Relaxed structures: Zr2Ti3N5

One point defect at a time was put into Zr2Ti3N5: Ti vacancy (site 1 of 2); Ti-on-Zr antisite; B interstitial. The perfect cell has 50 atoms. Its lattice was held, and the atoms relaxed.

Zr2Ti3N5 (Immm), relaxed in r2SCAN:
{"group": "Immm", "cell": {"a": 3.104, "b": 4.407, "c": 15.512}, "sites": [["N", "2d", 0, 0.5, 0], ["N", "4j", 0, 0.5, 0.206], ["N", "4j", 0, 0.5, 0.3999], ["Ti", "2a", 0, 0, 0], ["Ti", "4i", 0, 0, 0.2011], ["Zr", "4i", 0, 0, 0.3975]]}

Zr2Ti3N5 (Immm), relaxed in PBEsol:
{"group": "Immm", "cell": {"a": 3.082, "b": 4.377, "c": 15.399}, "sites": [["N", "2d", 0, 0.5, 0], ["N", "4j", 0, 0.5, 0.2064], ["N", "4j", 0, 0.5, 0.4], ["Ti", "2a", 0, 0, 0], ["Ti", "4i", 0, 0, 0.2007], ["Zr", "4i", 0, 0, 0.3974]]}

A neutral Ti vacancy (site 1 of 2) in Zr2Ti3N5 (Immm), 50-atom cell, relaxed in r2SCAN:
{"group": "C2/m", "cell": {"a": 10.303, "b": 15.512, "c": 7.614, "beta": 119.3}, "sites": [["N", "2c", 0, 0, 0.5], ["N", "4h", 0, 0.2054, 0.5], ["N", "4h", 0, 0.3997, 0.5], ["N", "4i", 0.102, 0.5, 0.9033], ["N", "4i", 0.2133, 0, 0.3218], ["N", "8j", 0.1004, 0.2945, 0.9], ["N", "8j", 0.1057, 0.1054, 0.8926], ["N", "8j", 0.1988, 0.2052, 0.3011], ["N", "8j", 0.2002, 0.4, 0.3006], ["Ti", "4g", 0, 0.1978, 0], ["Ti", "4i", 0.0927, 0.5, 0.394], ["Ti", "4i", 0.199, 0, 0.8055], ["Ti", "8j", 0.0984, 0.2995, 0.3998], ["Ti", "8j", 0.2019, 0.2042, 0.799], ["Zr", "4g", 0, 0.3967, 0], ["Zr", "8j", 0.0985, 0.1013, 0.3954], ["Zr", "8j", 0.2066, 0.3996, 0.8051]]}

A neutral Ti vacancy (site 1 of 2) in Zr2Ti3N5 (Immm), 50-atom cell, relaxed in PBEsol:
{"group": "C2/m", "cell": {"a": 10.229, "b": 15.399, "c": 7.559, "beta": 119.28}, "sites": [["N", "2c", 0, 0, 0.5], ["N", "4h", 0, 0.2058, 0.5], ["N", "4h", 0, 0.3999, 0.5], ["N", "4i", 0.1024, 0.5, 0.9037], ["N", "4i", 0.2128, 0, 0.3209], ["N", "8j", 0.1005, 0.294, 0.9001], ["N", "8j", 0.1053, 0.1049, 0.8934], ["N", "8j", 0.1987, 0.2055, 0.301], ["N", "8j", 0.2003, 0.4001, 0.3007], ["Ti", "4g", 0, 0.1978, 0], ["Ti", "4i", 0.0933, 0.5, 0.3935], ["Ti", "4i", 0.1989, 0, 0.8051], ["Ti", "8j", 0.0988, 0.2997, 0.3999], ["Ti", "8j", 0.2019, 0.2036, 0.7986], ["Zr", "4g", 0, 0.3967, 0], ["Zr", "8j", 0.0986, 0.1014, 0.3957], ["Zr", "8j", 0.2057, 0.3993, 0.8042]]}

A neutral Ti-on-Zr antisite in Zr2Ti3N5 (Immm), 50-atom cell, relaxed in r2SCAN:
50
Lattice="6.2084 -4.4072 0 4.6563 2.2036 -7.756 4.6563 2.2036 7.756" pbc="T T T"
N 9.31 -2.204 -6.203
Zr 6.213 0 -6.17
Zr 9.313 0 -6.189
Ti 7.772 -2.201 -4.643
Ti 10.864 -2.197 -4.633
N 4.662 -0.005 -4.566
N 7.76 -0.003 -4.56
N 10.865 0.003 -4.56
Ti 7.761 2.197 -4.633
N 9.31 -2.211 -3.191
N 6.208 2.204 -3.196
Ti 6.188 -0.041 -3.104
Ti 9.313 0 -3.124
Zr 7.739 -2.205 -1.593
N 4.656 -0.06 -1.555
N 7.759 0.005 -1.552
N 10.866 -0.005 -1.552
Zr 4.656 2.197 -1.594
Zr 7.76 2.21 -1.594
N 1.552 0 -1.549
N 6.173 -2.204 -0.04
N 9.31 -2.208 -0.006
Ti 3.129 -0.018 -0.012
Ti 6.185 -0.022 -0.024
Ti 9.313 0 0.003
Ti 12.44 0.022 -0.024
N 6.208 2.204 -0.002
N 9.315 2.208 -0.006
N 1.552 0 1.545
Zr 7.756 -2.203 1.585
Zr 10.864 -2.198 1.588
N 4.659 0.001 1.553
N 7.76 -0.001 1.554
N 10.865 0.001 1.554
Zr 7.761 2.198 1.588
Ti 6.197 -0.002 3.113
N 9.307 -2.199 3.19
Ti 9.313 0 3.169
N 6.208 2.204 3.202
Ti 10.84 -2.169 4.649
N 4.659 0.007 4.565
N 7.804 0.002 4.607
N 10.821 -0.002 4.607
Ti 7.785 2.169 4.649
Ti 7.781 -2.162 4.652
N 9.313 -2.143 6.201
Zr 6.23 0.002 6.163
Ti 9.313 0 6.186
Ti 10.84 -2.185 7.744
N 7.796 0.001 7.716

A neutral Ti-on-Zr antisite in Zr2Ti3N5 (Immm), 50-atom cell, relaxed in PBEsol:
50
Lattice="6.1633 -4.3769 0 4.6225 2.1885 -7.6996 4.6225 2.1885 7.6996" pbc="T T T"
Zr 6.17 0 -6.127
Zr 9.245 0 -6.139
Ti 7.709 -2.186 -4.61
Ti 10.786 -2.183 -4.607
Ti 7.704 2.183 -4.607
N 4.629 -0.004 -4.526
N 7.704 -0.002 -4.52
N 10.786 0.002 -4.52
N 9.243 -2.195 -3.175
N 6.163 2.188 -3.18
Ti 6.146 -0.036 -3.077
Ti 9.245 0 -3.093
Zr 7.685 -2.189 -1.582
Zr 4.623 2.177 -1.583
Zr 7.704 2.2 -1.583
N 4.622 -0.064 -1.542
N 1.541 0 -1.538
N 7.702 0.007 -1.539
N 10.788 -0.007 -1.539
N 6.124 -2.189 -0.043
N 9.242 -2.193 -0.006
Ti 3.101 -0.017 -0.012
Ti 6.144 -0.019 -0.02
Ti 9.245 0 0.002
Ti 12.346 0.019 -0.02
N 6.163 2.188 -0.002
N 9.247 2.193 -0.006
N 1.541 0 1.532
N 4.626 0 1.541
N 7.704 -0.001 1.541
N 10.786 0.001 1.541
N 13.864 0 1.541
Zr 7.697 -2.188 1.572
Zr 10.785 -2.185 1.579
Zr 7.705 2.185 1.579
Ti 6.159 -0.002 3.089
Ti 9.245 0 3.131
N 9.238 -2.184 3.173
N 6.163 2.188 3.185
N 4.625 0.007 4.525
Ti 7.721 -2.153 4.622
Ti 10.765 -2.157 4.621
N 7.75 0.001 4.57
N 10.74 -0.001 4.57
Ti 7.725 2.157 4.621
Zr 6.183 0 6.118
Ti 9.245 0 6.137
N 9.245 -2.125 6.158
Ti 10.766 -2.172 7.688
N 7.744 0 7.657

A neutral B interstitial in Zr2Ti3N5 (Immm), 50-atom cell, relaxed in r2SCAN:
51
Lattice="6.2084 -4.4072 0 4.6563 2.2036 -7.756 4.6563 2.2036 7.756" pbc="T T T"
N 9.344 -2.21 -6.16
Zr 6.232 0.002 -6.158
Ti 4.65 2.182 -4.667
Ti 7.763 -2.205 -4.595
N 4.682 0.001 -4.563
N 7.781 -0.016 -4.569
N 10.889 -0.025 -4.574
Ti 7.812 2.176 -4.634
N 9.326 -2.214 -3.193
N 6.221 2.178 -3.197
Ti 3.104 0.033 -3.149
Ti 9.303 -0.039 -3.149
Ti 6.228 0.055 -3.14
Zr 7.763 -2.23 -1.592
Zr 4.736 -2.107 -1.598
N 7.723 -0.058 -1.551
N 12.751 0.643 -1.57
Zr 11.035 2.043 -1.593
Zr 7.834 2.104 -1.582
Zr 4.658 2.201 -1.583
N 10.517 -0.101 -1.54
N 4.695 0.031 -1.545
N 6.236 -2.182 0.012
N 9.327 -2.222 0.003
Ti 3.106 0.023 0.038
Ti 6.219 0.037 0.022
Ti 9.292 -0.032 0.022
N 6.22 2.197 0.007
N 9.393 2.16 -0.024
N 3.135 -2.035 0.099
Ti 12.493 -0.101 0.194
N 7.781 -0.011 1.549
Zr 4.683 -2.195 1.581
Zr 7.77 -2.206 1.559
N 1.591 -0.003 1.565
N 4.687 -0.002 1.56
N 10.884 -0.014 1.565
Zr 4.668 2.192 1.612
Zr 7.803 2.185 1.58
Ti 6.242 0.011 3.103
Ti 9.338 0.023 3.122
N 9.342 -2.221 3.168
N 6.247 2.205 3.176
N 7.792 0.155 4.445
Ti 7.826 -2.377 4.475
N 10.889 0.017 4.54
N 4.74 -0.044 4.587
Ti 4.726 2.133 4.65
B 9.367 -2.216 6.218
N 6.273 2.125 6.202
Ti 4.734 2.155 7.72

A neutral B interstitial in Zr2Ti3N5 (Immm), 50-atom cell, relaxed in PBEsol:
51
Lattice="6.1633 -4.3769 0 4.6225 2.1885 -7.6996 4.6225 2.1885 7.6996" pbc="T T T"
N 9.278 -2.197 -6.12
Zr 6.187 0.001 -6.113
Ti 7.712 -2.191 -4.572
Ti 4.621 2.167 -4.634
Ti 7.753 2.162 -4.606
N 4.648 -0.001 -4.525
N 7.725 -0.016 -4.532
N 10.804 -0.026 -4.541
Ti 12.373 -0.163 -3.257
N 9.26 -2.198 -3.175
N 6.179 2.16 -3.182
Ti 3.084 0.032 -3.119
Ti 6.185 0.045 -3.111
Ti 9.234 -0.036 -3.121
Zr 7.709 -2.219 -1.582
Zr 4.701 -2.083 -1.588
N 12.646 0.655 -1.555
Zr 10.947 2.038 -1.581
Zr 7.769 2.089 -1.573
Zr 4.63 2.186 -1.574
N 7.675 -0.057 -1.539
N 10.459 -0.1 -1.532
N 4.664 0.035 -1.533
N 6.193 -2.171 0.009
N 9.261 -2.203 0
Ti 0.083 -0.043 -0.017
Ti 3.086 0.024 0.035
Ti 6.178 0.029 0.021
Ti 9.225 -0.031 0.024
N 9.321 2.148 -0.026
N 6.178 2.18 0.008
N 3.114 -2.023 0.096
Ti 12.383 -0.096 0.201
N 4.652 -0.005 1.547
N 7.723 -0.011 1.538
Zr 4.65 -2.184 1.569
Zr 7.718 -2.192 1.55
N 1.581 -0.005 1.553
N 10.798 -0.015 1.558
Zr 4.636 2.174 1.598
Zr 7.746 2.17 1.57
Ti 6.196 0.011 3.076
Ti 9.272 0.015 3.095
N 9.275 -2.209 3.154
N 6.203 2.186 3.158
N 7.738 0.145 4.412
N 4.702 -0.04 4.549
N 10.812 0.012 4.504
Ti 4.697 2.127 4.608
B 9.285 -2.196 6.175
N 6.224 2.109 6.159
